Relaxed structures: SrMoO4

Biaxial strain was applied to SrMoO4 in the (100) plane. Positive strain is tensile. The atoms and the rest of the lattice relaxed, so that the only stress is the imposed one.

SrMoO4 (I41/a), +1.5% biaxial strain in the (100) plane, relaxed in r2SCAN:
{"group": "C2/c", "cell": {"a": 7.628, "b": 12.164, "c": 5.337, "beta": 133.94}, "sites": [["Mo", "4e", 0, 0.3762, 0.25], ["O", "8f", 0.1348, 0.2948, 0.1456], ["O", "8f", 0.2354, 0.4557, 0.6223], ["Sr", "4e", 0, 0.1252, 0.75]]}

SrMoO4 (I41/a), +1.5% biaxial strain in the (100) plane, relaxed in PBEsol:
{"group": "C2/c", "cell": {"a": 7.585, "b": 12.078, "c": 5.307, "beta": 133.93}, "sites": [["Mo", "4e", 0, 0.3765, 0.25], ["O", "8f", 0.1361, 0.2943, 0.1461], ["O", "8f", 0.2364, 0.4566, 0.6252], ["Sr", "4e", 0, 0.1253, 0.75]]}

SrMoO4 (I41/a), +1.5% biaxial strain in the (100) plane, relaxed in r2SCAN+rVV10:
{"group": "C2/c", "cell": {"a": 7.586, "b": 12.073, "c": 5.308, "beta": 133.91}, "sites": [["Mo", "4e", 0, 0.3764, 0.25], ["O", "8f", 0.1368, 0.2941, 0.1475], ["O", "8f", 0.2355, 0.4565, 0.6248], ["Sr", "4e", 0, 0.1251, 0.75]]}

SrMoO4 (I41/a), +3% biaxial strain in the (100) plane, relaxed in r2SCAN:
{"group": "C2/c", "cell": {"a": 7.609, "b": 12.344, "c": 5.265, "beta": 132.91}, "sites": [["Mo", "4e", 0, 0.377, 0.25], ["O", "8f", 0.1324, 0.2958, 0.1404], ["O", "8f", 0.2341, 0.4546, 0.6203], ["Sr", "4e", 0, 0.1255, 0.75]]}

SrMoO4 (I41/a), +3% biaxial strain in the (100) plane, relaxed in PBEsol:
{"group": "C2/c", "cell": {"a": 7.566, "b": 12.257, "c": 5.234, "beta": 132.89}, "sites": [["Mo", "4e", 0, 0.3775, 0.25], ["O", "8f", 0.1336, 0.2955, 0.1408], ["O", "8f", 0.2352, 0.4556, 0.6235], ["Sr", "4e", 0, 0.1257, 0.75]]}

SrMoO4 (I41/a), +3% biaxial strain in the (100) plane, relaxed in r2SCAN+rVV10:
{"group": "C2/c", "cell": {"a": 7.564, "b": 12.251, "c": 5.234, "beta": 132.85}, "sites": [["Mo", "4e", 0, 0.3773, 0.25], ["O", "8f", 0.1342, 0.2953, 0.142], ["O", "8f", 0.2344, 0.4555, 0.6229], ["Sr", "4e", 0, 0.1253, 0.75]]}

SrMoO4 (I41/a), +4.5% biaxial strain in the (100) plane, relaxed in r2SCAN:
{"group": "C2/c", "cell": {"a": 7.597, "b": 12.523, "c": 5.194, "beta": 131.9}, "sites": [["Mo", "4e", 0, 0.3773, 0.25], ["O", "8f", 0.1309, 0.2967, 0.1361], ["O", "8f", 0.2326, 0.4532, 0.6183], ["Sr", "4e", 0, 0.1261, 0.75]]}

SrMoO4 (I41/a), +4.5% biaxial strain in the (100) plane, relaxed in PBEsol:
{"group": "C2/c", "cell": {"a": 7.554, "b": 12.435, "c": 5.163, "beta": 131.88}, "sites": [["Mo", "4e", 0, 0.378, 0.25], ["O", "8f", 0.1319, 0.2965, 0.1363], ["O", "8f", 0.2338, 0.4543, 0.6217], ["Sr", "4e", 0, 0.1263, 0.75]]}

SrMoO4 (I41/a), +4.5% biaxial strain in the (100) plane, relaxed in r2SCAN+rVV10:
{"group": "C2/c", "cell": {"a": 7.549, "b": 12.43, "c": 5.161, "beta": 131.82}, "sites": [["Mo", "4e", 0, 0.3777, 0.25], ["O", "8f", 0.1324, 0.2962, 0.1372], ["O", "8f", 0.2331, 0.4541, 0.6209], ["Sr", "4e", 0, 0.1257, 0.75]]}

SrMoO4 (I41/a), +4.5% biaxial strain in the (100) plane, other dimensions held, relaxed in r2SCAN:
{"group": "C2/c", "cell": {"a": 7.827, "b": 12.523, "c": 5.411, "beta": 133.74}, "sites": [["Mo", "4e", 0, 0.1243, 0.25], ["O", "8f", 0.1264, 0.2034, 0.6152], ["O", "8f", 0.2331, 0.047, 0.3523], ["Sr", "4e", 0, 0.3742, 0.75]]}

SrMoO4 (I41/a), +4.5% biaxial strain in the (100) plane, other dimensions held, relaxed in PBEsol:
{"group": "C2/c", "cell": {"a": 7.785, "b": 12.435, "c": 5.382, "beta": 133.74}, "sites": [["Mo", "4e", 0, 0.124, 0.25], ["O", "8f", 0.1273, 0.2039, 0.6172], ["O", "8f", 0.2343, 0.0462, 0.3523], ["Sr", "4e", 0, 0.3741, 0.75]]}

SrMoO4 (I41/a), +4.5% biaxial strain in the (100) plane, other dimensions held, relaxed in r2SCAN+rVV10:
{"group": "C2/c", "cell": {"a": 7.788, "b": 12.43, "c": 5.385, "beta": 133.74}, "sites": [["Mo", "4e", 0, 0.124, 0.25], ["O", "8f", 0.1281, 0.2038, 0.6172], ["O", "8f", 0.2336, 0.0461, 0.3509], ["Sr", "4e", 0, 0.3744, 0.75]]}
